CoAlSn (Pnma)

This crystal was modelled from CoGaGe (Pnma) by replacing Ga by Al, then replacing Ge by Sn.

We optimised the atoms and lattice with plane-wave r2SCAN in VASP, keeping the symmetry. For comparison we relaxed it with PBEsol (VASP) and the machine-learned potential PET-OMat-S.

Computing times, on virtual CPUs of a shared Intel Xeon server
Method | k-points | One run
r2SCAN (VASP) | 5×9×6 | not given
r2SCAN (GPAW) | 5×9×6 | 7.4 min on 8 CPUs
PBEsol (VASP) | 5×9×6 | not given
PET-OMat-S | n/a | under 1 s on 1 CPU
One run is the wall time to compute the 12-atom cell from scratch, at fixed geometry with those k-points, plus any analysis of its bands, orbitals and charges, which differs between methods.

The properties listed below are for a state with no moment on Co. The density of states is a broadened average over interpolated bands, and can be 20% or more from the value at the Fermi level itself.

The crystal is orthorhombic (Pnma). Its primitive cell in extended XYZ format, in Å:
12
Lattice="-8.1009 0 0 0 -4.1403 0 0 0 5.8774" pbc="T T T"
Co -0.935 -1.035 5.821
Co -7.166 -3.105 0.057
Co -3.116 -3.105 2.882
Co -4.985 -1.035 2.995
Al -2.864 -1.035 4.246
Al -5.237 -3.105 1.631
Al -1.186 -3.105 1.308
Al -6.914 -1.035 4.57
Sn -3.119 -1.035 1.259
Sn -4.982 -3.105 4.618
Sn -0.932 -3.105 4.198
Sn -7.169 -1.035 1.679

Property | Method and value
Formation energy (eV/atom) | r2SCAN gives −0.153, PBEsol gives −0.283, PET-OMat-S gives −0.232
Volume per atom (Å³) | r2SCAN gives 16.43, PBEsol gives 16.25, PET-OMat-S gives 16.85
Bulk modulus (GPa) | PET-OMat-S gives 98
Density of states within 0.4 eV of E_F (states/eV per atom) | r2SCAN gives 0.53, PBEsol gives 0.57

It has no band gap in r2SCAN, and the states at the Fermi level are mainly Co d.

At 0 K, PET-OMat-S finds no imaginary vibration in a supercell of 48 atoms.